Relaxed structures: NaAlGe

In NaAlGe, one Ge atom in 8 was replaced by Cu, Sn or Bi. All runs used one cell of 24 atoms, in which the atoms and the lattice relaxed.

Cu substituting for Ge in NaAlGe (P4/nmm), 1 in 8, relaxed in PBE (GPAW):
{"group": "I4mm", "cell": {"a": 8.347, "c": 14.921}, "sites": [["Al", "8d", 0, 0.2463, 0.0008], ["Al", "8d", 0, 0.2495, 0.5021], ["Cu", "2a", 0, 0, 0.0922], ["Ge", "2a", 0, 0, 0.611], ["Ge", "4b", 0, 0.5, 0.1095], ["Ge", "8c", 0.2477, 0.2477, 0.3922], ["Na", "2a", 0, 0, 0.3165], ["Na", "2a", 0, 0, 0.8206], ["Na", "4b", 0, 0.5, 0.3206], ["Na", "8c", 0.2445, 0.2445, 0.1798]]}

Sn substituting for Ge in NaAlGe (P4/nmm), 1 in 8, relaxed in PBE (GPAW):
{"group": "I4mm", "cell": {"a": 8.436, "c": 15.039}, "sites": [["Al", "8d", 0, 0.2507, 0.4994], ["Al", "8d", 0, 0.254, 0.9976], ["Ge", "2a", 0, 0, 0.6049], ["Ge", "4b", 0, 0.5, 0.1059], ["Ge", "8c", 0.2498, 0.2498, 0.8919], ["Na", "2a", 0, 0, 0.3268], ["Na", "2a", 0, 0, 0.8221], ["Na", "4b", 0, 0.5, 0.3185], ["Na", "8c", 0.243, 0.243, 0.6808], ["Sn", "2a", 0, 0, 0.1182]]}

Bi substituting for Ge in NaAlGe (P4/nmm), 1 in 8, relaxed in PBE (GPAW):
{"group": "I4mm", "cell": {"a": 8.538, "c": 14.905}, "sites": [["Al", "8d", 0, 0.2488, 0.5002], ["Al", "8d", 0, 0.2631, 0.9948], ["Bi", "2a", 0, 0, 0.1182], ["Ge", "2a", 0, 0, 0.6062], ["Ge", "4b", 0, 0.5, 0.106], ["Ge", "8c", 0.2499, 0.2499, 0.3925], ["Na", "2a", 0, 0, 0.3319], ["Na", "2a", 0, 0, 0.8247], ["Na", "4b", 0, 0.5, 0.3173], ["Na", "8c", 0.2388, 0.2388, 0.6805]]}
